Computed properties of Al2GaB3N3As3 (P-62m)

Al2GaB3N3As3 was modelled from GaBNP (P-6m2; itself made from BN by substitution) by replacing P by As, then replacing 66.7% of the Ga by Al in an ordered pattern.

Method
VASP relaxed the cell in PBE+D3(BJ), with PBE PAW potentials (B, N, Al, Ga_d, As), a 520 eV cutoff, Gaussian smearing of 0.02 eV. A copy was also relaxed with the machine-learned potential MACE-MPA-0+D3(BJ) and PBEsol+D3(BJ) (GPAW).

Computing times, on virtual CPUs of a shared server
Method | k-points | One run
PBE+D3(BJ) (VASP) | 5×5×4 | not given
PBEsol+D3(BJ) (GPAW) | 5×5×4 | 2.2 min on 2 CPUs
MACE-MPA-0+D3(BJ) | n/a | under 1 s on 1 CPU
One run is the wall time to compute the 12-atom cell from scratch, at fixed geometry with those k-points, plus any analysis of its bands, orbitals and charges, which differs between methods.

A machine-learned potential finds that this structure, once disturbed, distorts and gains at least 14 meV per atom.

Structure
{"space_group": "P-62m (No. 189)", "abc_angstrom": [5.663, 5.663, 6.66], "angles": [90, 90, 120], "sites": [["B", "3f", 0, 0.6667, 0], ["N", "3g", 0, 0.3409, 0.5], ["As", "2c", 0.3333, 0.6667, 0], ["As", "1a", 0, 0, 0], ["Al", "2d", 0.3333, 0.6667, 0.5], ["Ga", "1b", 0, 0, 0.5]]}

Stability
At 0 K, PBE+D3(BJ) finds it unstable, with imaginary vibration at the zone centre (down to 80i cm⁻¹).

Properties
Property | PBE+D3(BJ) | MACE-MPA-0+D3(BJ) | PBEsol+D3(BJ)
Band gap (eV) | 0.53 | n/a | 0.44
Formation energy (eV/atom) | −0.059 | −0.120 | −0.026
Volume per atom (Å³) | 15.41 | 14.21 | 14.82
Bulk modulus (GPa) | 79 | n/a | n/a
Harmonic-mean electron mass (m_e) | 0.261 | n/a | 0.260
Harmonic-mean hole mass (m_e) | 0.20 | n/a | 0.20

In PBE+D3(BJ) the gap is indirect; the valence edge is mainly As p; the conduction edge is mainly B p.